AgInO3 (R3m)

This crystal was modelled from CuInO3 (R3m) by replacing Cu by Ag.

Method
We optimised the atoms and lattice with plane-wave PBEsol in VASP, keeping the symmetry. For comparison we relaxed it with the machine-learned potential CHGNet 0.3.0.

Computing times, on virtual CPUs of a shared server
Method | k-points | One run
PBEsol (VASP) | 13×13×13 | 3.2 min on 1 CPU
r2SCAN (VASP) | 13×13×13 | 8.1 min on 4 CPUs
CHGNet 0.3.0 | n/a | under 1 s on 1 CPU
One run is the wall time to compute the 5-atom cell from scratch, at fixed geometry with those k-points, plus any analysis of its bands, orbitals and charges, which differs between methods.

A machine-learned potential finds that this structure, once disturbed, distorts and gains at least 34 meV per atom. The density of states is a broadened average over interpolated bands, and can be 20% or more from the value at the Fermi level itself.

Structure
The crystal is trigonal (R3m). Its primitive cell in extended XYZ format, in Å:
5
Lattice="0 -3.1136 -1.7977 0 3.1136 -1.7977 5.7343 1.0379 1.7977" pbc="T T T"
O 2.021 0 0
O 3.768 1.038 -1.798
O 0.288 -1.038 -1.798
Ag 0.043 0 0
In 2.76 -1.038 -1.798

Stability
At 0 K, CHGNet 0.3.0 finds it unstable against strain.

Properties
Property | Method and value
Formation energy (eV/atom) | PBEsol gives −0.763
Volume per atom (Å³) | PBEsol gives 12.84, CHGNet 0.3.0 gives 13.44
Density of states at E_F (states/eV per atom) | PBEsol gives 0.29

It has no band gap in PBEsol, and the states at the Fermi level are mainly O p and Ag d.